Relaxed structures: ZrHgS2

Films of ZrHgS2 with (100) faces were cut to different thicknesses. Each has the bulk's composition, and bare surfaces. Indices refer to the conventional cell of the ordered crystal (C2/c). On the hexagonal axes of the simpler crystal in which Zr and Hg aren't told apart, (100) is of the type {10-10}. The in-plane lattice was held at the bulk's, and all atoms relaxed.

ZrHgS2 (C2/c), relaxed in r2SCAN:
{"group": "C2/c", "cell": {"a": 6.36, "b": 3.672, "c": 18.513, "beta": 90.3}, "sites": [["Hg", "4e", 0, 0.0332, 0.25], ["S", "8f", 0.1679, 0.5, 0.0782], ["Zr", "4a", 0, 0, 0]]}

The (100) surface of ZrHgS2 (C2/c), 6.2 Å film, relaxed in PBEsol:
16
Lattice="17.6921 0 0 0 3.589 0 0 0 18.2056" pbc="T T F"
S 7.288 0 6.303
S 16.135 0 6.303
Zr 8.164 1.794 7.681
Zr 17.01 1.794 7.681
Hg 4.915 1.795 7.939
Hg 13.761 1.794 7.939
S 1.198 0 8.139
S 10.044 0 8.139
S 7.567 1.794 10.066
S 16.413 1.794 10.066
Hg 3.851 0 10.267
Hg 12.697 0 10.267
Zr 0.602 0 10.525
Zr 9.448 0 10.525
S 1.477 1.795 11.903
S 10.323 1.794 11.903

The (100) surface of ZrHgS2 (C2/c), 6.2 Å film, relaxed in r2SCAN:
16
Lattice="18.5118 0 0 0 3.6719 0 0 0 18.2056" pbc="T T F"
S 7.573 0 6.449
S 16.829 0 6.449
Zr 8.613 1.836 7.668
Zr 17.869 1.836 7.668
Hg 4.597 1.836 7.75
Hg 13.853 1.836 7.75
S 1.23 0 8.189
S 10.486 0 8.189
S 7.941 1.836 10.017
S 17.197 1.836 10.017
Zr 0.558 0 10.537
Hg 4.575 0 10.455
Zr 9.814 0 10.537
Hg 13.831 0 10.455
S 1.599 1.836 11.757
S 10.855 1.836 11.757

The (100) surface of ZrHgS2 (C2/c), 9.3 Å film, relaxed in PBEsol:
24
Lattice="17.6921 0 0 0 3.589 0 0 0 21.3139" pbc="T T F"
S 6.242 0 6.872
S 15.088 0 6.872
Zr 7.586 1.795 7.846
Zr 16.432 1.794 7.846
S 0.578 0 8.201
S 9.424 0 8.201
Hg 3.581 1.794 8.234
Hg 12.427 1.795 8.234
S 7.003 1.795 10.215
S 15.849 1.794 10.215
Hg 4.369 0.006 10.657
Zr 8.792 0 10.657
Zr 17.638 0 10.657
Hg 13.215 3.583 10.657
S 1.736 1.795 11.099
S 10.582 1.794 11.099
S 8.161 0 13.113
S 17.007 0 13.113
Hg 5.158 1.794 13.08
Hg 14.004 1.795 13.08
Zr 1.153 1.795 13.468
Zr 9.999 1.794 13.468
S 2.497 0 14.442
S 11.343 0 14.442

The (100) surface of ZrHgS2 (C2/c), 9.3 Å film, relaxed in r2SCAN:
24
Lattice="18.5118 0 0 0 3.6719 0 0 0 21.3139" pbc="T T F"
S 6.76 0 6.728
S 16.016 0 6.728
Zr 8.009 1.836 7.76
Zr 17.265 1.836 7.76
Hg 3.761 1.834 8.047
Hg 13.017 1.838 8.047
S 0.583 0 8.201
S 9.838 0 8.201
S 7.437 1.836 10.163
S 16.693 1.836 10.163
Zr 9.2 0 10.657
Hg 13.828 0.001 10.657
Zr 18.456 0 10.657
Hg 4.572 3.671 10.657
S 1.707 1.836 11.151
S 10.962 1.836 11.151
S 8.561 0 13.113
S 17.817 0 13.113
Hg 5.383 1.834 13.266
Hg 14.639 1.838 13.266
Zr 1.134 1.836 13.553
Zr 10.39 1.836 13.553
S 2.384 0 14.586
S 11.64 0 14.586

The (100) surface of ZrHgS2 (C2/c), 12.4 Å film, relaxed in PBEsol:
32
Lattice="17.6921 0 0 0 3.589 0 0 0 24.4221" pbc="T T F"
S 14.664 0.001 6.979
S 5.818 3.588 6.979
Zr 7.195 1.794 7.919
Zr 16.041 1.795 7.919
S 0.192 0.002 8.256
S 9.038 3.587 8.256
Hg 3.446 1.72 8.709
Hg 12.292 1.869 8.709
S 6.602 1.795 10.274
S 15.448 1.794 10.274
Zr 8.423 0 10.721
Zr 17.269 0 10.721
Hg 12.8 0.06 11.089
Hg 3.954 3.529 11.089
S 1.262 1.794 11.329
S 10.108 1.795 11.329
S 16.296 0 13.093
S 7.45 3.588 13.093
Hg 4.758 1.735 13.333
Hg 13.604 1.854 13.333
Zr 0.289 1.794 13.702
Zr 9.135 1.795 13.702
S 2.11 0 14.148
S 10.956 0 14.148
Hg 14.112 0.075 15.713
Hg 5.266 3.514 15.713
S 8.52 1.796 16.166
S 17.366 1.793 16.166
Zr 1.517 0 16.503
Zr 10.363 0 16.503
S 2.894 1.793 17.444
S 11.74 1.796 17.444

The (100) surface of ZrHgS2 (C2/c), 12.4 Å film, relaxed in r2SCAN (doubtful):
32
Lattice="18.5118 0 0 0 3.6719 0 0 0 24.4221" pbc="T T F"
S 6.345 0 6.707
S 15.601 0 6.707
Zr 7.561 1.836 7.771
Zr 16.817 1.836 7.771
S 0.153 0 8.208
S 9.408 0 8.208
Hg 3.446 1.836 8.353
Hg 12.702 1.836 8.353
S 7.001 1.836 10.162
S 16.257 1.836 10.162
Zr 8.811 0 10.645
Zr 18.067 0 10.645
Hg 4.087 0.003 10.979
Hg 13.343 3.669 10.979
S 1.179 1.836 11.308
S 10.435 1.836 11.308
S 7.936 0 13.114
S 17.192 0 13.114
Hg 5.028 1.839 13.444
Hg 14.284 1.833 13.444
Zr 0.305 1.836 13.777
Zr 9.561 1.836 13.777
S 2.115 0 14.26
S 11.371 0 14.26
Hg 5.67 0 16.069
Hg 14.926 0 16.069
S 8.963 1.836 16.214
S 18.219 1.836 16.214
Zr 1.554 0 16.652
Zr 10.81 0 16.652
S 2.771 1.836 17.715
S 12.027 1.836 17.715

The (100) surface of ZrHgS2 (C2/c), 15.5 Å film, relaxed in PBEsol:
40
Lattice="17.6921 0 0 0 3.589 0 0 0 27.5304" pbc="T T F"
S 6.68 0.002 6.446
S 15.526 3.587 6.446
Zr 7.738 1.797 7.696
Zr 16.584 1.792 7.696
S 9.485 0.002 8.422
S 0.639 3.587 8.422
Hg 3.35 1.765 9.21
Hg 12.196 1.824 9.21
S 6.672 1.796 9.891
S 15.518 1.793 9.891
Zr 8.357 0.002 10.716
Zr 17.204 3.587 10.716
Hg 12.795 0.024 11.513
S 1.12 1.792 11.52
S 9.966 1.797 11.52
Hg 3.949 3.565 11.513
S 7.134 0 12.943
S 15.98 0 12.943
Hg 4.343 1.773 13.765
Zr 8.766 1.794 13.765
Hg 13.189 1.816 13.765
Zr 17.612 1.794 13.765
S 1.551 0 14.588
S 10.397 0 14.588
Hg 13.583 0.024 16.017
S 7.565 1.792 16.01
S 16.411 1.797 16.01
Hg 4.736 3.565 16.017
Zr 0.328 0.002 16.814
Zr 9.174 3.587 16.814
S 2.013 1.796 17.639
S 10.859 1.793 17.639
Hg 5.335 1.765 18.321
Hg 14.181 1.824 18.321
S 16.893 0.002 19.109
S 8.047 3.587 19.109
Zr 0.948 1.797 19.835
Zr 9.794 1.792 19.835
S 2.005 0.002 21.084
S 10.851 3.587 21.084
